Relaxed structures: MgSn3Zn4O8

In MgSn3Zn4O8, one O atom in 16 (site 8 of 8) was replaced by N, F or S. All runs used one cell of 32 atoms, in which the atoms and the lattice relaxed.

MgSn3Zn4O8 (Pm), relaxed in r2SCAN+D3(BJ):
{"group": "Pm", "cell": {"a": 6.74, "b": 4.12, "c": 8.951, "beta": 111.24}, "sites": [["Mg", "1a", 0.241, 0, 0.9331], ["O", "1a", 0.4814, 0, 0.4754], ["O", "1a", 0.5484, 0, 0.0872], ["O", "1a", 0.9123, 0, 0.8518], ["O", "1a", 0.9792, 0, 0.4817], ["O", "1b", 0.2225, 0.5, 0.9277], ["O", "1b", 0.2695, 0.5, 0.5228], ["O", "1b", 0.7658, 0.5, 0.5859], ["O", "1b", 0.766, 0.5, 0.0115], ["Sn", "1a", 0.3112, 0, 0.6295], ["Sn", "1a", 0.8661, 0, 0.0993], ["Sn", "1b", 0.4624, 0.5, 0.3846], ["Zn", "1a", 0.7931, 0, 0.6147], ["Zn", "1b", 0.5143, 0.5, 0.0824], ["Zn", "1b", 0.907, 0.5, 0.8518], ["Zn", "1b", 0.9597, 0.5, 0.4605]]}

MgSn3Zn4O8 (Pm), relaxed in rVV10:
{"group": "Pm", "cell": {"a": 6.977, "b": 4.228, "c": 8.956, "beta": 112.1}, "sites": [["Mg", "1a", 0.6988, 0, 0.9343], ["O", "1a", 0.5062, 0, 0.4871], ["O", "1a", 0.5359, 0, 0.085], ["O", "1a", 0.9392, 0, 0.8561], ["O", "1a", 0.999, 0, 0.4749], ["O", "1b", 0.2395, 0.5, 0.017], ["O", "1b", 0.2591, 0.5, 0.5283], ["O", "1b", 0.6989, 0.5, 0.9178], ["O", "1b", 0.8189, 0.5, 0.5817], ["Sn", "1a", 0.2386, 0, 0.1128], ["Sn", "1a", 0.3149, 0, 0.6368], ["Sn", "1b", 0.9335, 0.5, 0.3764], ["Zn", "1a", 0.8213, 0, 0.6102], ["Zn", "1b", 0.5081, 0.5, 0.4738], ["Zn", "1b", 0.5406, 0.5, 0.0573], ["Zn", "1b", 0.9477, 0.5, 0.8506]]}

MgSn3Zn4O8 (Pm), relaxed in HSE06+D3(BJ):
{"group": "Pm", "cell": {"a": 6.706, "b": 4.12, "c": 8.86, "beta": 111.84}, "sites": [["Mg", "1a", 0.2417, 0, 0.9337], ["O", "1a", 0.4769, 0, 0.4736], ["O", "1a", 0.5525, 0, 0.0894], ["O", "1a", 0.9115, 0, 0.8528], ["O", "1a", 0.9782, 0, 0.4798], ["O", "1b", 0.2228, 0.5, 0.9244], ["O", "1b", 0.27, 0.5, 0.5246], ["O", "1b", 0.7635, 0.5, 0.5842], ["O", "1b", 0.7722, 0.5, 0.0167], ["Sn", "1a", 0.3115, 0, 0.6305], ["Sn", "1a", 0.8708, 0, 0.1024], ["Sn", "1b", 0.4561, 0.5, 0.3827], ["Zn", "1a", 0.7918, 0, 0.6125], ["Zn", "1b", 0.516, 0.5, 0.0817], ["Zn", "1b", 0.9063, 0.5, 0.8519], ["Zn", "1b", 0.9582, 0.5, 0.459]]}

N substituting for O (site 8 of 8) in MgSn3Zn4O8 (Pm), 1 in 16, spin-polarized, relaxed in r2SCAN+D3(BJ):
32
Lattice="-6.5906 4.1627 -1.2125 6.5906 4.1627 1.2125 5.0452 0 -7.3638" pbc="T T T"
Sn -0.629 4.163 -7.471
O 1.449 4.163 -7.367
Zn 1.754 2.093 -7.145
Zn 1.754 6.232 -7.145
O 6.442 2.14 -6.774
O 6.442 6.186 -6.774
Sn 6.13 4.163 -6.357
O 8.139 4.163 -6.141
Zn -0.43 2.121 -4.741
Zn -0.43 6.205 -4.741
Sn 2.547 2.154 -4.574
Sn 2.547 6.171 -4.574
O -0.5 4.163 -4.487
N 2.636 4.163 -3.842
Sn -2.49 4.163 -3.649
O 6.061 4.163 -3.604
O 4.217 2.027 -3.317
O 4.217 6.298 -3.317
O 0.842 2.015 -3.164
O 0.842 6.311 -3.164
Zn 0.867 4.163 -2.98
O 9.207 4.163 -2.667
Sn 4.182 4.163 -2.491
Zn 7.363 4.163 -1.874
Zn 0.292 2.063 -1.126
O 0.303 4.163 -1.062
Zn 0.292 6.263 -1.126
Mg -1.794 4.163 -0.904
O -1.649 2.096 -0.834
O -1.649 6.229 -0.834
O 6.923 4.163 0.13
Mg 4.849 4.163 0.296

N substituting for O (site 8 of 8) in MgSn3Zn4O8 (Pm), 1 in 16, spin-polarized, relaxed in rVV10:
32
Lattice="-6.8248 4.2792 -1.2695 6.8248 4.2792 1.2695 5.1637 0 -7.3795" pbc="T T T"
Sn -0.582 4.279 -7.494
Zn 1.792 2.14 -7.373
O 1.569 4.279 -7.403
Zn 1.792 6.418 -7.373
O 6.703 2.173 -6.843
O 6.703 6.386 -6.843
Sn 6.317 4.279 -6.261
O 8.432 4.279 -6.161
Sn 2.632 2.205 -4.659
Sn 2.632 6.353 -4.659
Zn -0.628 2.189 -4.595
Zn -0.628 6.369 -4.595
O -0.68 4.279 -4.426
N 2.663 4.279 -3.901
Sn -2.759 4.279 -3.606
O 6.122 4.279 -3.371
O 0.861 2.08 -3.252
O 0.861 6.479 -3.252
O 4.236 2.099 -3.216
O 4.236 6.459 -3.216
Zn 0.859 4.279 -3.041
O 9.486 4.279 -2.645
Sn 4.148 4.279 -2.425
Zn 7.611 4.279 -1.856
Zn 0.365 2.127 -1.131
O 0.304 4.279 -1.083
Zn 0.365 6.431 -1.131
O -1.645 2.144 -0.949
Mg -1.746 4.279 -0.888
O -1.645 6.414 -0.949
O 7.146 4.279 0.163
Mg 5.099 4.279 0.362

F substituting for O (site 8 of 8) in MgSn3Zn4O8 (Pm), 1 in 16, spin-polarized, relaxed in r2SCAN+D3(BJ):
32
Lattice="-6.5431 4.0924 -1.6302 6.5431 4.0924 1.6302 4.5784 0 -7.3708" pbc="T T T"
Sn -1.119 4.092 -7.933
Zn 1.105 2.048 -7.415
O 0.933 4.092 -7.422
Zn 1.105 6.137 -7.415
O 5.981 2.048 -6.963
O 5.981 6.137 -6.963
Sn 5.42 4.092 -6.284
O 7.485 4.092 -5.772
O -4.019 4.092 -5.403
Zn -0.52 2.043 -4.972
Zn -0.52 6.142 -4.972
Sn 2.594 1.922 -4.678
O -0.75 4.092 -4.698
Sn 2.594 6.263 -4.678
Sn -2.656 4.092 -3.8
F 2.533 4.092 -3.846
O 0.831 2.099 -3.341
O 0.831 6.086 -3.341
Zn 0.515 4.092 -3.158
O 3.994 2.1 -3.088
O 3.994 6.085 -3.088
O 5.866 4.092 -2.964
Sn 3.947 4.092 -2.132
Zn 7.173 4.092 -1.482
Zn 0.258 2.055 -1.219
O 0.19 4.092 -1.203
Zn 0.258 6.13 -1.219
O -1.74 2.04 -0.971
Mg -1.84 4.092 -0.96
O -1.74 6.145 -0.971
O 6.755 4.092 0.434
Mg 4.726 4.092 0.723

F substituting for O (site 8 of 8) in MgSn3Zn4O8 (Pm), 1 in 16, spin-polarized, relaxed in rVV10 (doubtful: it relaxed to a cell whose proportions differ from the given one's by over 8%):
32
Lattice="-6.7887 4.1703 -1.7694 6.7887 4.1703 1.7694 4.5963 0 -7.3824" pbc="T T T"
Sn -1.28 4.17 -8.02
Zn 0.982 2.085 -7.575
Zn 0.982 6.256 -7.575
O 0.845 4.17 -7.507
O 6.054 2.095 -6.979
O 6.054 6.246 -6.979
Sn 5.501 4.17 -6.223
O 7.644 4.17 -5.695
O -4.247 4.17 -5.509
Zn -0.652 2.079 -5.011
Zn -0.652 6.261 -5.011
O -0.885 4.17 -4.765
Sn 2.668 1.962 -4.683
Sn 2.668 6.379 -4.683
Sn -2.86 4.17 -3.85
F 2.566 4.17 -3.836
O 0.79 2.149 -3.428
O 0.79 6.192 -3.428
Zn 0.464 4.17 -3.235
O 4.07 2.142 -3.022
O 4.07 6.199 -3.022
O 5.99 4.17 -2.863
Sn 3.995 4.17 -2.033
Zn 7.376 4.17 -1.403
Zn 0.259 2.098 -1.234
O 0.133 4.17 -1.233
Zn 0.259 6.242 -1.234
O -1.806 2.074 -1.03
Mg -1.891 4.17 -0.98
O -1.806 6.267 -1.03
O 6.956 4.17 0.56
Mg 4.927 4.17 0.857

S substituting for O (site 8 of 8) in MgSn3Zn4O8 (Pm), 1 in 16, relaxed in r2SCAN+D3(BJ):
32
Lattice="-6.8966 4.2069 -1.5489 6.8966 4.2069 1.5489 4.8623 0 -7.1462" pbc="T T T"
Sn -0.98 4.207 -7.598
O 1.082 4.207 -7.47
Sn 5.96 4.207 -6.122
O 8.014 4.207 -6.027
Mg 9.979 4.207 -5.955
O -4.379 4.207 -4.612
Zn -0.731 2.119 -4.521
Zn -0.731 6.295 -4.521
Sn 2.712 1.64 -4.445
O -0.781 4.207 -4.437
S 2.698 4.207 -4.45
Sn 2.712 6.774 -4.445
Sn -2.672 4.207 -3.422
O 0.764 2.071 -3.239
O 0.764 6.343 -3.239
Zn 0.742 4.207 -3.133
O 4.216 2.008 -2.933
O 4.216 6.406 -2.933
O 6.044 4.207 -2.82
Sn 4.018 4.207 -2.217
Zn 7.42 4.207 -1.361
Zn 0.215 2.12 -1.213
O 0.232 4.207 -1.166
Zn 0.215 6.294 -1.213
O -1.704 2.125 -0.678
O -1.704 6.289 -0.678
Mg -1.763 4.207 -0.49
O 1.484 2.074 0.306
O 1.484 6.34 0.306
Zn 3.336 2.085 0.636
O 7.013 4.207 0.554
Zn 3.336 6.329 0.636

S substituting for O (site 8 of 8) in MgSn3Zn4O8 (Pm), 1 in 16, relaxed in rVV10:
32
Lattice="-7.0072 4.3501 -1.6413 7.0072 4.3501 1.6413 4.8311 0 -7.0861" pbc="T T T"
Sn -1.093 4.35 -7.533
O 1.007 4.35 -7.522
Mg 3.033 4.35 -7.476
O 6.332 2.158 -6.709
O 6.332 6.542 -6.709
O 8.086 4.35 -5.978
Sn 5.994 4.35 -5.946
Mg 10.032 4.35 -5.838
O -4.508 4.35 -4.726
S 2.688 4.35 -4.573
Sn 2.735 1.707 -4.463
Zn -0.809 2.188 -4.503
O -0.864 4.35 -4.487
Zn -0.809 6.513 -4.503
Sn 2.735 6.993 -4.463
Sn -2.805 4.35 -3.444
O 0.738 2.166 -3.253
O 0.738 6.534 -3.253
Zn 0.694 4.35 -3.171
O 4.23 2.102 -2.88
O 4.23 6.599 -2.88
O 6.091 4.35 -2.711
Sn 3.98 4.35 -2.194
Zn 7.5 4.35 -1.255
Zn 0.22 2.215 -1.178
Zn 0.22 6.485 -1.178
O 0.173 4.35 -1.147
O -1.746 2.206 -0.661
O -1.746 6.494 -0.661
Zn 3.397 2.14 0.619
Zn 3.397 6.56 0.619
O 7.101 4.35 0.679

S substituting for O (site 8 of 8) in MgSn3Zn4O8 (Pm), 1 in 16, relaxed in HSE06+D3(BJ):
32
Lattice="-6.9008 4.188 -1.5928 6.9008 4.188 1.5928 4.7729 0 -6.9376" pbc="T T T"
Sn -1.096 4.188 -7.408
O 0.957 4.188 -7.269
O 6.237 2.061 -6.591
O 6.237 6.315 -6.591
Sn 5.868 4.188 -5.888
O 7.917 4.188 -5.784
Mg 9.872 4.188 -5.666
O -4.395 4.188 -4.556
Zn -0.763 2.101 -4.456
Zn -0.763 6.275 -4.456
O -0.822 4.188 -4.373
S 2.675 4.188 -4.42
Sn 2.715 1.622 -4.349
Sn 2.715 6.754 -4.349
Sn -2.7 4.188 -3.37
O 0.751 2.058 -3.197
O 0.751 6.318 -3.197
Zn 0.715 4.188 -3.093
O 4.186 2.006 -2.834
O 4.186 6.37 -2.834
O 5.993 4.188 -2.684
Sn 3.963 4.188 -2.146
Zn 7.407 4.188 -1.261
Zn 0.193 2.115 -1.169
Zn 0.193 6.261 -1.169
O 0.214 4.188 -1.122
O -1.728 2.121 -0.681
O -1.728 6.255 -0.681
Mg -1.79 4.188 -0.443
O 6.99 4.188 0.646
Zn 3.32 2.07 0.663
Zn 3.32 6.306 0.663
